Relaxed structures: Sc4RuZnGa2

In Sc4RuZnGa2, one Ru atom in 4 was replaced by Ir or Au. All runs used one cell of 32 atoms, in which the atoms and the lattice relaxed.

Sc4RuZnGa2 (R-3m), relaxed in r2SCAN+D3(BJ)-ATM:
{"group": "R-3m", "cell": {"a": 4.643, "c": 22.694}, "sites": [["Ga", "6c", 0, 0, 0.2494], ["Ru", "3a", 0, 0, 0], ["Sc", "6c", 0, 0, 0.1224], ["Sc", "6c", 0, 0, 0.3731], ["Zn", "3b", 0, 0, 0.5]]}

Sc4RuZnGa2 (R-3m), relaxed in HSE06:
{"group": "R-3m", "cell": {"a": 4.67, "c": 22.814}, "sites": [["Ga", "6c", 0, 0, 0.2492], ["Ru", "3a", 0, 0, 0], ["Sc", "6c", 0, 0, 0.1216], ["Sc", "6c", 0, 0, 0.3727], ["Zn", "3b", 0, 0, 0.5]]}

Sc4RuZnGa2 (R-3m), relaxed in HSE12s:
{"group": "R-3m", "cell": {"a": 4.675, "c": 22.832}, "sites": [["Ga", "6c", 0, 0, 0.2492], ["Ru", "3a", 0, 0, 0], ["Sc", "6c", 0, 0, 0.1214], ["Sc", "6c", 0, 0, 0.3726], ["Zn", "3b", 0, 0, 0.5]]}

Ir substituting for Ru in Sc4RuZnGa2 (R-3m), 1 in 4, relaxed in r2SCAN:
{"group": "R-3m", "cell": {"a": 9.328, "c": 22.795}, "sites": [["Ga", "6c", 0, 0, 0.2494], ["Ga", "18h", 0.0044, 0.5022, 0.2485], ["Ir", "3a", 0, 0, 0], ["Ru", "9e", 0, 0.5, 0], ["Sc", "6c", 0, 0, 0.1218], ["Sc", "6c", 0, 0, 0.3726], ["Sc", "18h", 0.0006, 0.5003, 0.6271], ["Sc", "18h", 0.0012, 0.5006, 0.8778], ["Zn", "3b", 0, 0, 0.5], ["Zn", "9d", 0, 0.5, 0.5]]}

Ir substituting for Ru in Sc4RuZnGa2 (R-3m), 1 in 4, relaxed in PBEsol:
{"group": "R-3m", "cell": {"a": 9.25, "c": 22.595}, "sites": [["Ga", "6c", 0, 0, 0.249], ["Ga", "18h", 0.0035, 0.5018, 0.2483], ["Ir", "3a", 0, 0, 0], ["Ru", "9e", 0, 0.5, 0], ["Sc", "6c", 0, 0, 0.122], ["Sc", "6c", 0, 0, 0.3727], ["Sc", "18h", 0.0001, 0.5, 0.6271], ["Sc", "18h", 0.0008, 0.5004, 0.8778], ["Zn", "3b", 0, 0, 0.5], ["Zn", "9d", 0, 0.5, 0.5]]}

Ir substituting for Ru in Sc4RuZnGa2 (R-3m), 1 in 4, relaxed in r2SCAN+D3(BJ)-ATM:
{"group": "R-3m", "cell": {"a": 9.29, "c": 22.705}, "sites": [["Ga", "6c", 0, 0, 0.2494], ["Ga", "18h", 0.0042, 0.5021, 0.2485], ["Ir", "3a", 0, 0, 0], ["Ru", "9e", 0, 0.5, 0], ["Sc", "6c", 0, 0, 0.122], ["Sc", "6c", 0, 0, 0.3727], ["Sc", "18h", 0.0005, 0.5002, 0.627], ["Sc", "18h", 0.0011, 0.5006, 0.8776], ["Zn", "3b", 0, 0, 0.5], ["Zn", "9d", 0, 0.5, 0.5]]}

Ir substituting for Ru in Sc4RuZnGa2 (R-3m), 1 in 4, relaxed in HSE06:
{"group": "R-3m", "cell": {"a": 9.346, "c": 22.813}, "sites": [["Ga", "6c", 0, 0, 0.2493], ["Ga", "18h", 0.0045, 0.5022, 0.2483], ["Ir", "3a", 0, 0, 0], ["Ru", "9e", 0, 0.5, 0], ["Sc", "6c", 0, 0, 0.1211], ["Sc", "6c", 0, 0, 0.3723], ["Sc", "18h", 0.0004, 0.5002, 0.6274], ["Sc", "18h", 0.0012, 0.5006, 0.8785], ["Zn", "3b", 0, 0, 0.5], ["Zn", "9d", 0, 0.5, 0.5]]}

Ir substituting for Ru in Sc4RuZnGa2 (R-3m), 1 in 4, relaxed in HSE12s:
{"group": "R-3m", "cell": {"a": 9.356, "c": 22.836}, "sites": [["Ga", "6c", 0, 0, 0.2493], ["Ga", "18h", 0.0046, 0.5023, 0.2483], ["Ir", "3a", 0, 0, 0], ["Ru", "9e", 0, 0.5, 0], ["Sc", "6c", 0, 0, 0.1209], ["Sc", "6c", 0, 0, 0.3721], ["Sc", "18h", 0.0006, 0.5003, 0.6275], ["Sc", "18h", 0.0013, 0.5006, 0.8786], ["Zn", "3b", 0, 0, 0.5], ["Zn", "9d", 0, 0.5, 0.5]]}

Au substituting for Ru in Sc4RuZnGa2 (R-3m), 1 in 4, relaxed in r2SCAN:
{"group": "R-3m", "cell": {"a": 9.365, "c": 22.909}, "sites": [["Au", "3a", 0, 0, 0], ["Ga", "6c", 0, 0, 0.2497], ["Ga", "18h", 0.0017, 0.5008, 0.2488], ["Ru", "9e", 0, 0.5, 0], ["Sc", "6c", 0, 0, 0.1253], ["Sc", "6c", 0, 0, 0.3734], ["Sc", "18h", 0.0008, 0.5004, 0.1221], ["Sc", "18h", 0.006, 0.503, 0.3732], ["Zn", "3b", 0, 0, 0.5], ["Zn", "9d", 0, 0.5, 0.5]]}

Au substituting for Ru in Sc4RuZnGa2 (R-3m), 1 in 4, relaxed in PBEsol:
{"group": "R-3m", "cell": {"a": 9.286, "c": 22.709}, "sites": [["Au", "3a", 0, 0, 0], ["Ga", "6c", 0, 0, 0.2494], ["Ga", "18h", 0.0008, 0.5004, 0.2486], ["Ru", "9e", 0, 0.5, 0], ["Sc", "6c", 0, 0, 0.1254], ["Sc", "6c", 0, 0, 0.3735], ["Sc", "18h", 0.0012, 0.5006, 0.1221], ["Sc", "18h", 0.0066, 0.5033, 0.3732], ["Zn", "3b", 0, 0, 0.5], ["Zn", "9d", 0, 0.5, 0.5]]}

Au substituting for Ru in Sc4RuZnGa2 (R-3m), 1 in 4, relaxed in r2SCAN+D3(BJ)-ATM:
{"group": "R-3m", "cell": {"a": 9.326, "c": 22.816}, "sites": [["Au", "3a", 0, 0, 0], ["Ga", "6c", 0, 0, 0.2497], ["Ga", "18h", 0.0017, 0.5008, 0.2488], ["Ru", "9e", 0, 0.5, 0], ["Sc", "6c", 0, 0, 0.1254], ["Sc", "6c", 0, 0, 0.3735], ["Sc", "18h", 0.0008, 0.5004, 0.1223], ["Sc", "18h", 0.006, 0.503, 0.3733], ["Zn", "3b", 0, 0, 0.5], ["Zn", "9d", 0, 0.5, 0.5]]}

Au substituting for Ru in Sc4RuZnGa2 (R-3m), 1 in 4, relaxed in HSE06:
{"group": "R-3m", "cell": {"a": 9.385, "c": 22.947}, "sites": [["Au", "3a", 0, 0, 0], ["Ga", "6c", 0, 0, 0.2495], ["Ga", "18h", 0.001, 0.5005, 0.2487], ["Ru", "9e", 0, 0.5, 0], ["Sc", "6c", 0, 0, 0.1251], ["Sc", "6c", 0, 0, 0.3731], ["Sc", "18h", 0.001, 0.5005, 0.1214], ["Sc", "18h", 0.0067, 0.5033, 0.3728], ["Zn", "3b", 0, 0, 0.5], ["Zn", "9d", 0, 0.5, 0.5]]}

Au substituting for Ru in Sc4RuZnGa2 (R-3m), 1 in 4, relaxed in HSE12s:
{"group": "R-3m", "cell": {"a": 9.396, "c": 22.975}, "sites": [["Au", "3a", 0, 0, 0], ["Ga", "6c", 0, 0, 0.2496], ["Ga", "18h", 0.0009, 0.5005, 0.2486], ["Ru", "9e", 0, 0.5, 0], ["Sc", "6c", 0, 0, 0.125], ["Sc", "6c", 0, 0, 0.373], ["Sc", "18h", 0.0009, 0.5004, 0.1212], ["Sc", "18h", 0.0067, 0.5033, 0.3727], ["Zn", "3b", 0, 0, 0.5], ["Zn", "9d", 0, 0.5, 0.5]]}
